Relaxed structures: CaRu4Sn6

Films of CaRu4Sn6 with (001) faces were cut to different thicknesses. Each has the bulk's composition, and bare surfaces. Indices refer to the conventional cell of the ordered crystal (I-42m). The in-plane lattice was held at the bulk's, and all atoms relaxed.

CaRu4Sn6 (I-42m), relaxed in r2SCAN+SOC:
{"group": "I-42m", "cell": {"a": 6.888, "c": 9.841}, "sites": [["Ca", "2a", 0, 0, 0], ["Ru", "8i", 0.1665, 0.1665, 0.419], ["Sn", "4c", 0, 0.5, 0], ["Sn", "8i", 0.1786, 0.1786, 0.7076]]}

The (001) surface of CaRu4Sn6 (I-42m), 4.9 Å film, relaxed in r2SCAN:
11
Lattice="6.8867 0 0 0 6.8867 0 0 0 17.0739" pbc="T T F"
Sn 5.527 1.359 6.628
Sn 1.359 5.527 6.628
Ru 1.097 1.097 7.742
Ru 5.789 5.789 7.742
Sn 3.443 0 8.537
Sn 0 3.443 8.537
Ca 3.443 3.443 8.537
Ru 5.789 1.097 9.332
Ru 1.097 5.789 9.332
Sn 1.359 1.359 10.445
Sn 5.527 5.527 10.445

The (001) surface of CaRu4Sn6 (I-42m), 4.9 Å film, relaxed in PBEsol:
11
Lattice="6.845 0 0 0 6.845 0 0 0 17.0739" pbc="T T F"
Sn 5.468 1.377 6.624
Sn 1.377 5.468 6.624
Ru 1.073 1.073 7.745
Ru 5.772 5.772 7.745
Sn 3.422 0 8.537
Sn 0 3.422 8.537
Ca 3.422 3.422 8.537
Ru 5.772 1.073 9.329
Ru 1.073 5.772 9.329
Sn 1.377 1.377 10.449
Sn 5.468 5.468 10.449

The (001) surface of CaRu4Sn6 (I-42m), 4.9 Å film, relaxed in r2SCAN+SOC:
11
Lattice="6.8878 0 0 0 6.8878 0 0 0 17.0739" pbc="T T F"
Sn 5.527 1.361 6.629
Sn 1.361 5.527 6.629
Ru 1.096 1.096 7.741
Ru 5.792 5.792 7.741
Sn 3.444 0 8.537
Sn 0 3.444 8.537
Ca 3.444 3.444 8.537
Ru 5.792 1.096 9.333
Ru 1.096 5.792 9.333
Sn 1.361 1.361 10.445
Sn 5.527 5.527 10.445

The (001) surface of CaRu4Sn6 (I-42m), 9.8 Å film, relaxed in r2SCAN:
22
Lattice="6.8867 0 0 0 6.8867 0 0 0 21.9772" pbc="T T F"
Sn 5.786 1.1 6.557
Sn 1.1 5.786 6.557
Ru 1.295 1.295 7.828
Ru 5.592 5.592 7.828
Sn 3.443 0 8.531
Sn 0 3.443 8.531
Ca 3.443 3.443 8.565
Ru 5.802 1.084 9.323
Ru 1.084 5.802 9.323
Sn 1.279 1.279 10.558
Sn 5.607 5.607 10.558
Sn 4.723 2.164 11.419
Sn 2.164 4.723 11.419
Ru 2.359 2.359 12.655
Ru 4.528 4.528 12.655
Ca 0 0 13.412
Sn 3.443 0 13.446
Sn 0 3.443 13.446
Ru 4.738 2.148 14.149
Ru 2.148 4.738 14.149
Sn 2.343 2.343 15.42
Sn 4.544 4.544 15.42

The (001) surface of CaRu4Sn6 (I-42m), 9.8 Å film, relaxed in PBEsol:
22
Lattice="6.845 0 0 0 6.845 0 0 0 21.9772" pbc="T T F"
Sn 5.741 1.104 6.564
Sn 1.104 5.741 6.564
Ru 1.278 1.278 7.838
Ru 5.567 5.567 7.838
Sn 3.422 0 8.548
Sn 0 3.422 8.548
Ca 3.422 3.422 8.557
Ru 5.774 1.071 9.322
Ru 1.071 5.774 9.322
Sn 1.28 1.28 10.569
Sn 5.565 5.565 10.569
Sn 4.703 2.142 11.408
Sn 2.142 4.703 11.408
Ru 2.351 2.351 12.655
Ru 4.494 4.494 12.655
Ca 0 0 13.421
Sn 3.422 0 13.429
Sn 0 3.422 13.429
Ru 4.7 2.145 14.14
Ru 2.145 4.7 14.14
Sn 2.318 2.318 15.413
Sn 4.527 4.527 15.413

The (001) surface of CaRu4Sn6 (I-42m), 9.8 Å film, relaxed in r2SCAN+SOC:
22
Lattice="6.8878 0 0 0 6.8878 0 0 0 21.9772" pbc="T T F"
Sn 5.785 1.103 6.554
Sn 1.103 5.785 6.554
Ru 1.29 1.29 7.829
Ru 5.598 5.598 7.829
Sn 3.444 0 8.528
Sn 0 3.444 8.528
Ca 3.444 3.444 8.561
Ru 5.801 1.087 9.322
Ru 1.087 5.801 9.322
Sn 1.278 1.278 10.559
Sn 5.61 5.61 10.559
Sn 4.722 2.166 11.418
Sn 2.166 4.722 11.418
Ru 2.357 2.357 12.655
Ru 4.531 4.531 12.655
Ca 0 0 13.417
Sn 3.444 0 13.45
Sn 0 3.444 13.45
Ru 4.734 2.154 14.148
Ru 2.154 4.734 14.148
Sn 2.341 2.341 15.423
Sn 4.547 4.547 15.423

The (001) surface of CaRu4Sn6 (I-42m), 14.7 Å film, relaxed in r2SCAN:
33
Lattice="6.8867 0 0 0 6.8867 0 0 0 26.8806" pbc="T T F"
Sn 5.785 1.102 6.549
Sn 1.102 5.785 6.549
Ru 1.291 1.291 7.815
Ru 5.595 5.595 7.815
Sn 3.443 0 8.547
Sn 0 3.443 8.547
Ca 3.443 3.443 8.504
Ru 5.782 1.105 9.309
Ru 1.105 5.782 9.309
Sn 1.25 1.25 10.562
Sn 5.636 5.636 10.562
Sn 4.688 2.199 11.404
Sn 2.199 4.688 11.404
Ru 2.311 2.311 12.647
Ru 4.576 4.576 12.647
Ca 0 0 13.44
Sn 3.443 0 13.44
Sn 0 3.443 13.44
Ru 4.576 2.311 14.233
Ru 2.311 4.576 14.233
Sn 2.199 2.199 15.477
Sn 4.688 4.688 15.477
Sn 5.636 1.25 16.318
Sn 1.25 5.636 16.318
Ru 1.105 1.105 17.571
Ru 5.782 5.782 17.571
Sn 3.443 0 18.334
Sn 0 3.443 18.334
Ca 3.443 3.443 18.376
Ru 5.595 1.291 19.065
Ru 1.291 5.595 19.065
Sn 1.102 1.102 20.331
Sn 5.785 5.785 20.331

The (001) surface of CaRu4Sn6 (I-42m), 14.7 Å film, relaxed in PBEsol:
33
Lattice="6.845 0 0 0 6.845 0 0 0 26.8806" pbc="T T F"
Sn 5.744 1.101 6.568
Sn 1.101 5.744 6.568
Ru 1.283 1.283 7.832
Ru 5.562 5.562 7.832
Ca 3.422 3.422 8.533
Sn 3.422 0 8.575
Sn 0 3.422 8.575
Ru 5.757 1.088 9.317
Ru 1.088 5.757 9.317
Sn 1.253 1.253 10.578
Sn 5.592 5.592 10.578
Sn 4.67 2.174 11.406
Sn 2.174 4.67 11.406
Ru 2.304 2.304 12.656
Ru 4.541 4.541 12.656
Ca 0 0 13.44
Sn 3.422 0 13.44
Sn 0 3.422 13.44
Ru 4.541 2.304 14.224
Ru 2.304 4.541 14.224
Sn 2.174 2.174 15.475
Sn 4.67 4.67 15.475
Sn 5.592 1.253 16.302
Sn 1.253 5.592 16.302
Ru 1.088 1.088 17.564
Ru 5.757 5.757 17.564
Sn 3.422 0 18.306
Sn 0 3.422 18.306
Ca 3.422 3.422 18.348
Ru 5.562 1.283 19.049
Ru 1.283 5.562 19.049
Sn 1.101 1.101 20.312
Sn 5.744 5.744 20.312

The (001) surface of CaRu4Sn6 (I-42m), 14.7 Å film, relaxed in r2SCAN+SOC:
33
Lattice="6.8878 0 0 0 6.8878 0 0 0 26.8806" pbc="T T F"
Sn 5.784 1.103 6.546
Sn 1.103 5.784 6.546
Ru 1.287 1.287 7.817
Ru 5.601 5.601 7.817
Sn 3.444 0 8.542
Sn 0 3.444 8.542
Ca 3.444 3.444 8.502
Ru 5.781 1.107 9.31
Ru 1.107 5.781 9.31
Sn 1.251 1.251 10.562
Sn 5.637 5.637 10.562
Sn 4.688 2.2 11.401
Sn 2.2 4.688 11.401
Ru 2.312 2.312 12.647
Ru 4.576 4.576 12.647
Ca 0 0 13.44
Sn 3.444 0 13.44
Sn 0 3.444 13.44
Ru 4.576 2.312 14.234
Ru 2.312 4.576 14.234
Sn 2.2 2.2 15.479
Sn 4.688 4.688 15.479
Sn 5.637 1.251 16.319
Sn 1.251 5.637 16.319
Ru 1.107 1.107 17.571
Ru 5.781 5.781 17.571
Sn 3.444 0 18.339
Sn 0 3.444 18.339
Ca 3.444 3.444 18.379
Ru 5.601 1.287 19.064
Ru 1.287 5.601 19.064
Sn 1.103 1.103 20.335
Sn 5.784 5.784 20.335
